Crystal record: Ti2AuC (R-3m)

Ti2AuC was modelled from Nb2AuC (R-3m) by replacing Nb by Ti.

r2SCAN: meta-GGA DFT, gave the structure
HSE06: hybrid DFT, relaxed for itself

Computing times, on virtual CPUs of a shared AMD EPYC server
Method | k-points | One run
r2SCAN | 15×15×15 | 71 s on 1 CPU
r2SCAN+SOC | 15×15×15 | 83 s on 2 CPUs
HSE06 | 12×12×12 | 32 s on 8 CPUs
PBEsol+DMFT (w2dynamics) | 16×16×16 | not given
One run is the wall time to compute the 4-atom cell from scratch, at fixed geometry with those k-points, plus any analysis of its bands, orbitals and charges, which differs between methods. DMFT's k-points and times are for primitive cells, which can have fewer atoms, and one run covers its bands and all the iterations of its loop.

The formation energy's elemental references include diamond-cubic C. The plasma energy is the unscreened one, from the bands' slopes on the Fermi surface, which was sampled on a fine grid of its own, and not on the k-mesh. It is not the plasmon's energy, which is shifted by transitions between bands. Among metals that have been measured, Drude fits to optical data mostly come within 10% of such values for simple and noble metals. They are up to about 40% lower for transition metals and their compounds, and lower still for strongly correlated ones. The mean over directions is a root mean square, and can be far from the value in any one direction: here the values in the basal plane and along c differ by a factor of up to 1.5. Spin-orbit coupling can matter with Au: in tests on metals with 5d elements, it lowered the plasma energy by 5% typically and 17% at most. The resistivity is only the part that phonons cause in a perfect, ordered crystal, by the Boltzmann equation with harmonic phonons and no thermal expansion. In tests, half of 74 compounds measured 1.1 to 2 times r2SCAN's value, or 1.2 to 2.1 times PBEsol's, in part from their defects. A quarter measured more, carbides often several times as much, and a few about a third less than was computed. Spin-orbit coupling is left out, and can matter with Au: in tests with Ta, W, Re, Ir and Pt, leaving it out put the resistivity 4 to 36% low. With a mean free path under about 3 nm a real metal's resistivity begins to saturate. That is left out, and may be why PBEsol puts titanium's and vanadium's about 25% high. Vanadium's is 60% high in r2SCAN, which makes its coupling too strong. The mean over directions is the inverse of the mean conductivity, and is near a polycrystal's value. HSE06 tends to make a metal's bands too wide and its moments too large, so a GGA is often nearer to measurement.

The crystal is trigonal (R-3m). Its primitive cell in fractional coordinates:
a, b, c = 3.068, 3.068, 7.037 Å; α, β, γ = 90°, 102.59°, 120°
C 0 0.5 0.5
Ti 0.4475 0.2237 0.6712
Ti 0.5525 0.7763 0.3288
Au 0 0 0

Method | Formation energy (eV/atom) | Volume per atom (Å³) | Resistivity from phonons at 300 K (mean over directions), in μΩ cm | Drude plasma energy (mean over directions), in eV
r2SCAN | −0.772 | 13.88 | 36.9 | 3.71
HSE06 | −0.749 | 13.75 | n/a | n/a

It has no band gap in r2SCAN, and the states at the Fermi level are mainly Ti d. It has none in HSE06 either. Dynamical mean-field theory (PBEsol+DMFT in w2dynamics; U = 3.7 eV and J = 0.57 eV on Ti d) describes the paramagnet at 600 K. Such results depend on U and J. The paramagnet is a Fermi liquid. It has a mass enhancement of 1.1 and no large unscreened d moment.

At 0 K, r2SCAN finds no imaginary vibration in a supercell of 500 atoms.